Ta3Mn3Ir3Al2Tl (Imm2)

This crystal was built from TaMnIrAl (F-43m) by replacing 33.3% of the Al by Tl in an ordered pattern.

We optimised the atoms and lattice with plane-wave r2SCAN in our DFT code, keeping the symmetry. For comparison we relaxed it with the hybrid HSE06 (our DFT code), PBEsol (our DFT code) and the machine-learned potential SevenNet-0.

Computing times, on virtual CPUs of a shared Intel Xeon server
Method | k-points | One run
r2SCAN (our DFT code) | 7×7×7 | 2.8 min on 2 CPUs
PBEsol (our DFT code) | 7×7×7 | 2.9 min on 1 CPU
TM (VASP) | 7×7×7 | not given
r2SCAN+rVV10 (our DFT code) | 7×7×7 | 3.6 min on 1 CPU
HSE06 (our DFT code) | 7×7×7 | 2 min on 12 CPUs
HISS (our DFT code) | 7×7×7 | 2.5 min on 12 CPUs
SevenNet-0 | n/a | under 1 s on 1 CPU
One run is the wall time to compute the 12-atom cell from scratch, at fixed geometry with those k-points, plus any analysis of its bands, orbitals and charges, which differs between methods.

The properties listed below are for a state with no moment on Mn. Spin-orbit coupling is left out of the properties listed below, though the crystal holds Ir and Tl. The formation energy's elemental references include antiferromagnetic fcc Mn.

Property | r2SCAN | HSE06 | PBEsol | SevenNet-0
Band gap (eV) | 0.41 | 1.02 | 0.08 | n/a
Formation energy (eV/atom) | −0.337 | −0.200 | −0.341 | −0.390
Volume per atom (Å³) | 14.65 | 14.60 | 14.44 | 15.24
Bulk modulus (GPa) | n/a | n/a | n/a | 170
Harmonic-mean hole mass (m_e) | 0.39 | 0.42 | n/a | n/a

In r2SCAN the gap is indirect; the conduction edge is mainly Ta d. The hybrid HISS in our DFT code disagrees on the band gap, giving 1.36 eV.

At 0 K, r2SCAN finds no imaginary vibration at the zone centre. Its r2SCAN energy of mixing from TaMnIrAl and TaMnIrTl in the F-43m structure is +7 meV/atom.

data_Ta3Mn3Ir3Al2Tl
_symmetry_space_group_name_H-M 'Imm2'
_symmetry_Int_Tables_number 44
_cell_length_a 4.351
_cell_length_b 13.055
_cell_length_c 6.187
_cell_angle_alpha 90
_cell_angle_beta 90
_cell_angle_gamma 90
loop_
_atom_site_label
_atom_site_fract_x
_atom_site_fract_y
_atom_site_fract_z
Tl1 0 0.5 0.4997
Al1 0 0.1676 0.5001
Mn1 0 0.329 0.756
Mn2 0 0 0.7382
Ta1 0 0.1667 0.9979
Ta2 0 0.5 0.0023
Ir1 0 0.3277 0.2413
Ir2 0 0 0.2689